Relaxed structures: In2Ga5P2As5

In In2Ga5P2As5, one In atom in 4 (next to 4 As) was replaced by Al, Ge or Cd. All runs used one cell of 28 atoms, in which the atoms and the lattice relaxed.

In2Ga5P2As5 (P1), relaxed in r2SCAN:
28
Lattice="-6.7168 2.0238 0.0086 0 8.0953 -0.0001 1.2368 4.0478 -12.1084" pbc="T T T"
Ga 1.221 4.048 -12.016
Ga 1.221 8.096 -12.016
As -1.183 8.095 -11.552
As -1.183 12.143 -11.552
Ga -1.794 6.072 -10.299
Ga -1.794 10.119 -10.3
As -4.235 6.072 -9.885
As -4.235 10.119 -9.885
Ga -4.906 8.096 -8.629
Ga -4.906 12.144 -8.629
P -0.544 6.072 -8.301
P -0.544 10.12 -8.301
In -1.253 4.048 -6.946
In -1.253 8.096 -6.946
P -3.785 4.047 -6.532
P -3.785 8.095 -6.533
Ga -4.267 6.072 -5.315
Ga -4.267 10.119 -5.315
As 0.089 4.048 -4.678
As 0.089 8.096 -4.678
Ga -0.552 2.025 -3.437
Ga -0.552 6.072 -3.437
As -2.979 6.07 -3.233
As -2.979 10.118 -3.233
In -3.662 4.046 -1.754
In -3.662 8.094 -1.755
As -6.225 4.048 -1.207
As -6.225 8.095 -1.207

In2Ga5P2As5 (P1), relaxed in PBEsol:
28
Lattice="-6.6992 2.02 0.007 -0.0003 8.0792 -0.0001 1.2305 4.0398 -12.0726" pbc="T T T"
Ga 1.216 4.04 -11.978
Ga 1.216 8.079 -11.979
As -1.184 8.079 -11.519
As -1.184 12.119 -11.519
Ga -1.793 6.06 -10.268
Ga -1.793 10.099 -10.268
As -4.228 6.06 -9.853
As -4.228 10.099 -9.853
Ga -4.897 8.08 -8.602
Ga -4.898 12.12 -8.602
P -0.546 6.06 -8.272
P -0.546 10.1 -8.273
In -1.253 4.041 -6.927
In -1.254 8.08 -6.927
P -3.774 4.039 -6.515
P -3.774 8.079 -6.515
Ga -4.255 6.06 -5.306
Ga -4.255 10.099 -5.306
As 0.087 4.039 -4.668
As 0.087 8.078 -4.668
Ga -0.55 2.019 -3.428
Ga -0.55 6.059 -3.428
As -2.973 6.06 -3.225
As -2.973 10.1 -3.225
In -3.653 4.041 -1.751
In -3.653 8.08 -1.751
As -6.207 4.039 -1.205
As -6.208 8.079 -1.205

In2Ga5P2As5 (P1), relaxed in r2SCAN+D3(BJ)-ATM:
28
Lattice="-6.6916 2.0159 0.0086 0.0002 8.0643 -0.0001 1.2323 4.0324 -12.0635" pbc="T T T"
Ga 1.216 4.034 -11.97
Ga 1.216 8.066 -11.97
As -1.179 8.064 -11.509
As -1.179 12.096 -11.509
Ga -1.788 6.049 -10.261
Ga -1.788 10.081 -10.261
As -4.219 6.048 -9.848
As -4.219 10.081 -9.848
Ga -4.887 8.065 -8.598
Ga -4.887 12.097 -8.598
P -0.541 6.049 -8.27
P -0.541 10.081 -8.27
In -1.248 4.033 -6.918
In -1.248 8.065 -6.918
P -3.771 4.032 -6.509
P -3.771 8.064 -6.509
Ga -4.25 6.048 -5.297
Ga -4.25 10.08 -5.297
As 0.09 4.033 -4.66
As 0.09 8.065 -4.66
Ga -0.549 2.018 -3.423
Ga -0.549 6.05 -3.423
As -2.967 6.045 -3.223
As -2.967 10.077 -3.223
In -3.649 4.029 -1.748
In -3.649 8.061 -1.748
As -6.202 4.033 -1.202
As -6.202 8.065 -1.202

Al substituting for In (next to 4 As) in In2Ga5P2As5 (P1), 1 in 4, relaxed in r2SCAN:
28
Lattice="-6.6829 2.0143 0.0059 0.0004 8.0585 0.0002 1.2259 4.029 -12.0331" pbc="T T T"
Ga 1.219 4.009 -11.969
Ga -5.437 10.093 -11.946
As -1.215 12.075 -11.616
As -1.154 8.07 -11.496
Ga -1.781 6.025 -10.297
Ga -1.787 10.092 -10.273
As -4.215 6.038 -9.837
As -4.208 10.078 -9.814
Ga -4.886 8.052 -8.582
Ga -4.877 12.094 -8.552
P -0.555 6.029 -8.285
P -0.549 10.089 -8.27
In -1.257 4.034 -6.898
In -1.263 8.055 -6.937
P -3.782 8.052 -6.483
P -3.773 4.034 -6.442
Ga -4.256 6.058 -5.226
Ga -4.253 10.058 -5.248
As 0.065 8.058 -4.665
As 0.05 4.028 -4.623
Ga -0.585 1.997 -3.398
Ga -0.552 6.061 -3.388
As -2.985 6.137 -3.121
As -3.01 9.979 -3.132
Al -3.632 8.056 -1.751
In -3.639 4.03 -1.747
As -6.188 4.029 -1.199
As -6.048 8.059 -1.232

Al substituting for In (next to 4 As) in In2Ga5P2As5 (P1), 1 in 4, relaxed in PBEsol:
28
Lattice="-6.6679 2.0106 0.0048 0.0002 8.0431 0.0001 1.2211 4.0214 -12.0035" pbc="T T T"
Ga -5.453 6.012 -11.932
Ga -5.426 10.075 -11.916
As -1.214 12.052 -11.584
As -1.156 8.055 -11.467
Ga -1.78 6.014 -10.269
Ga -1.786 10.073 -10.245
As -4.208 6.026 -9.809
As -4.202 10.059 -9.786
Ga -4.879 8.037 -8.559
Ga -4.87 12.071 -8.529
P -0.558 6.018 -8.261
P -0.55 10.069 -8.245
In -1.257 4.026 -6.881
In -1.265 8.04 -6.922
P -3.773 8.036 -6.469
P -3.763 4.027 -6.428
Ga -4.244 6.046 -5.22
Ga -4.241 10.039 -5.243
As 0.064 8.043 -4.659
As 0.052 4.02 -4.615
Ga -0.582 1.993 -3.392
Ga -0.549 6.049 -3.382
As -2.977 6.123 -3.118
As -3.004 9.962 -3.129
In -3.631 4.022 -1.745
Al -3.625 8.041 -1.748
As -6.173 4.021 -1.196
As -6.037 8.043 -1.228

Al substituting for In (next to 4 As) in In2Ga5P2As5 (P1), 1 in 4, relaxed in r2SCAN+D3(BJ)-ATM:
28
Lattice="-6.6581 2.0067 0.006 0.0004 8.0281 0.0002 1.2215 4.0138 -11.9889" pbc="T T T"
Ga 1.215 3.993 -11.924
Ga -5.416 10.056 -11.901
As -1.211 12.029 -11.574
As -1.151 8.04 -11.453
Ga -1.775 6.002 -10.26
Ga -1.781 10.054 -10.235
As -4.199 6.015 -9.8
As -4.192 10.041 -9.777
Ga -4.868 8.022 -8.551
Ga -4.858 12.048 -8.521
P -0.553 6.006 -8.256
P -0.546 10.051 -8.239
In -1.252 4.019 -6.871
In -1.259 8.025 -6.911
P -3.769 8.021 -6.46
P -3.759 4.019 -6.418
Ga -4.24 6.036 -5.208
Ga -4.236 10.02 -5.231
As 0.051 4.013 -4.605
As 0.065 8.028 -4.648
Ga -0.582 1.989 -3.385
Ga -0.549 6.038 -3.375
As -2.973 6.114 -3.111
As -2.999 9.941 -3.122
In -3.626 4.014 -1.742
Al -3.619 8.026 -1.745
As -6.166 4.014 -1.193
As -6.026 8.028 -1.226

Ge substituting for In (next to 4 As) in In2Ga5P2As5 (P1), 1 in 4, relaxed in r2SCAN:
28
Lattice="-6.7271 2.0281 0.0135 -0.0084 8.0845 0.0136 1.2368 4.0207 -12.0755" pbc="T T T"
Ga -5.49 6.048 -11.982
Ga -5.477 10.102 -11.96
As -1.211 12.108 -11.6
As -1.159 8.082 -11.521
Ga -1.807 6.046 -10.305
Ga -1.81 10.098 -10.287
As -4.245 6.053 -9.85
As -4.239 10.1 -9.834
Ga -4.924 8.072 -8.592
Ga -4.921 12.119 -8.57
P -0.557 6.037 -8.303
P -0.555 10.107 -8.29
In -1.276 8.068 -6.953
In -1.268 4.029 -6.924
P -3.794 4.035 -6.474
P -3.803 8.075 -6.494
Ga -4.293 6.065 -5.263
Ga -4.293 10.082 -5.265
As 0.063 8.079 -4.673
As 0.057 4.033 -4.646
Ga -0.572 1.995 -3.415
Ga -0.546 6.071 -3.41
As -2.991 6.106 -3.155
As -3.022 10.048 -3.143
Ge -3.663 8.07 -1.75
In -3.678 4.04 -1.716
As -6.236 4.055 -1.197
As -6.141 8.1 -1.205

Ge substituting for In (next to 4 As) in In2Ga5P2As5 (P1), 1 in 4, relaxed in PBEsol:
28
Lattice="-6.7014 2.0335 0.0142 -0.0161 8.0804 0.0285 1.2224 3.9952 -12.0289" pbc="T T T"
Ga -5.467 6.027 -11.936
Ga -5.454 10.078 -11.901
As -1.226 12.084 -11.553
As -1.158 8.067 -11.47
Ga -1.812 6.026 -10.274
Ga -1.819 10.075 -10.238
As -4.241 6.038 -9.801
As -4.236 10.085 -9.772
Ga -4.922 8.054 -8.548
Ga -4.916 12.101 -8.511
P -0.574 6.016 -8.269
P -0.569 10.093 -8.244
In -1.273 4.011 -6.899
In -1.292 8.047 -6.935
P -3.801 8.062 -6.458
P -3.783 4.028 -6.435
Ga -4.285 6.056 -5.237
Ga -4.29 10.065 -5.237
As 0.042 8.07 -4.66
As 0.041 4.02 -4.624
Ga -0.575 1.978 -3.403
Ga -0.54 6.064 -3.394
As -2.986 6.106 -3.123
As -3.03 10.04 -3.108
In -3.666 4.034 -1.698
Ge -3.649 8.063 -1.733
As -6.215 4.061 -1.187
As -6.104 8.102 -1.19

Ge substituting for In (next to 4 As) in In2Ga5P2As5 (P1), 1 in 4, relaxed in r2SCAN+D3(BJ)-ATM:
28
Lattice="-6.7012 2.0194 0.0137 -0.0085 8.0495 0.0131 1.2325 4.004 -12.026" pbc="T T T"
Ga -5.469 6.023 -11.931
Ga -5.456 10.061 -11.91
As -1.206 12.056 -11.555
As -1.154 8.048 -11.475
Ga -1.8 6.019 -10.264
Ga -1.804 10.056 -10.245
As -4.228 6.027 -9.809
As -4.222 10.057 -9.793
Ga -4.905 8.037 -8.557
Ga -4.902 12.067 -8.535
P -0.554 6.01 -8.269
P -0.552 10.064 -8.257
In -1.263 4.012 -6.893
In -1.271 8.034 -6.924
P -3.789 8.041 -6.468
P -3.779 4.019 -6.447
Ga -4.275 6.039 -5.242
Ga -4.276 10.039 -5.245
As 0.064 8.044 -4.654
As 0.058 4.016 -4.626
Ga -0.57 1.986 -3.4
Ga -0.544 6.045 -3.395
As -2.979 6.079 -3.144
As -3.011 10.004 -3.132
In -3.665 4.022 -1.71
Ge -3.65 8.035 -1.744
As -6.213 4.038 -1.19
As -6.119 8.066 -1.199

Cd substituting for In (next to 4 As) in In2Ga5P2As5 (P1), 1 in 4, relaxed in r2SCAN:
28
Lattice="-6.7233 2.0018 0.0242 0.0002 8.0077 0.0001 1.266 4.0038 -12.1939" pbc="T T T"
Ga 1.216 3.988 -12.092
Ga 1.234 8.02 -12.111
As -1.168 8.001 -11.621
As -1.174 12.017 -11.628
Ga -1.765 10.026 -10.358
Ga -1.768 5.987 -10.345
As -4.216 6.007 -9.955
As -4.217 10.007 -9.962
Ga -4.888 8.008 -8.681
Ga -4.893 12.01 -8.692
P -0.52 10.003 -8.353
P -0.516 6.014 -8.346
In -1.231 4.003 -6.985
In -1.229 8.01 -6.966
P -3.768 4.002 -6.599
P -3.766 8.01 -6.581
Ga -4.243 5.998 -5.357
Ga -4.244 10.018 -5.348
As 0.117 4.009 -4.72
As 0.116 8.003 -4.703
Ga -0.544 2.009 -3.458
Ga -0.546 5.999 -3.431
As -2.971 6.026 -3.277
As -2.963 9.991 -3.271
In -3.67 4.006 -1.743
Cd -3.688 8.007 -1.708
As -6.237 3.998 -1.203
As -6.237 8.011 -1.198

Cd substituting for In (next to 4 As) in In2Ga5P2As5 (P1), 1 in 4, relaxed in PBEsol:
28
Lattice="-6.7046 1.996 0.0233 0.0001 7.9843 0.0001 1.261 3.9921 -12.1594" pbc="T T T"
Ga 1.214 3.975 -12.056
Ga 1.232 7.997 -12.076
As -1.166 7.977 -11.591
As -1.175 11.982 -11.606
Ga -1.764 5.969 -10.315
Ga -1.762 9.998 -10.328
As -4.205 5.989 -9.925
As -4.206 9.977 -9.932
Ga -4.878 7.985 -8.654
Ga -4.883 11.975 -8.665
P -0.517 5.997 -8.32
P -0.521 9.973 -8.327
In -1.231 3.992 -6.966
In -1.23 7.987 -6.946
P -3.756 3.99 -6.58
P -3.754 7.987 -6.563
Ga -4.231 5.98 -5.345
Ga -4.23 9.989 -5.336
As 0.114 3.998 -4.71
As 0.114 7.979 -4.692
Ga -0.543 2.004 -3.448
Ga -0.547 5.982 -3.42
As -2.968 6.019 -3.263
As -2.959 9.952 -3.256
In -3.658 3.995 -1.742
Cd -3.677 7.983 -1.705
As -6.216 3.985 -1.2
As -6.207 7.988 -1.198

Cd substituting for In (next to 4 As) in In2Ga5P2As5 (P1), 1 in 4, relaxed in r2SCAN+D3(BJ)-ATM:
28
Lattice="-6.6981 1.9936 0.0247 0.0002 7.975 0.0001 1.2623 3.9874 -12.1505" pbc="T T T"
Ga 1.231 7.987 -12.067
Ga 1.213 3.972 -12.049
As -1.162 7.968 -11.58
As -1.169 11.968 -11.588
Ga -1.761 5.963 -10.308
Ga -1.759 9.985 -10.321
As -4.198 5.983 -9.919
As -4.2 9.966 -9.926
Ga -4.874 11.961 -8.662
Ga -4.869 7.975 -8.65
P -0.513 5.99 -8.316
P -0.517 9.962 -8.324
In -1.226 3.987 -6.958
In -1.225 7.977 -6.939
P -3.754 3.985 -6.576
P -3.752 7.977 -6.558
Ga -4.227 5.973 -5.339
Ga -4.227 9.977 -5.33
As 0.118 3.993 -4.702
As 0.117 7.971 -4.685
Ga -0.541 2.001 -3.444
Ga -0.543 5.975 -3.418
As -2.96 6.002 -3.266
As -2.952 9.949 -3.26
In -3.656 3.99 -1.736
Cd -3.674 7.974 -1.702
As -6.214 3.981 -1.197
As -6.213 7.978 -1.193
